Relaxed structures: SnGe

A uniaxial stress strained SnGe along [111]. Positive strain is tensile. The atoms and the rest of the lattice relaxed, so that the only stress is the imposed one.

SnGe (F-43m), -1% uniaxial strain along [111], relaxed in PBE (VASP):
{"group": "R3m", "cell": {"a": 4.403, "c": 10.656}, "sites": [["Ge", "3a", 0, 0, 0.2507], ["Sn", "3a", 0, 0, 0.9993]]}

SnGe (F-43m), -0.5% uniaxial strain along [111], relaxed in PBE (VASP):
{"group": "R3m", "cell": {"a": 4.399, "c": 10.71}, "sites": [["Ge", "3a", 0, 0, 0.2503], ["Sn", "3a", 0, 0, 0.9997]]}

SnGe (F-43m), +0.5% uniaxial strain along [111], relaxed in PBE (VASP):
{"group": "R3m", "cell": {"a": 4.39, "c": 10.817}, "sites": [["Ge", "3a", 0, 0, 0.2497], ["Sn", "3a", 0, 0, 0.0003]]}

SnGe (F-43m), +1% uniaxial strain along [111], relaxed in PBE (VASP):
{"group": "R3m", "cell": {"a": 4.385, "c": 10.871}, "sites": [["Ge", "3a", 0, 0, 0.7506], ["Sn", "3a", 0, 0, 0.9994]]}

SnGe (F-43m), +1% uniaxial strain along [111], other dimensions held, relaxed in PBE (VASP):
{"group": "R3m", "cell": {"a": 4.394, "c": 10.871}, "sites": [["Ge", "3a", 0, 0, 0.7505], ["Sn", "3a", 0, 0, 0.9995]]}
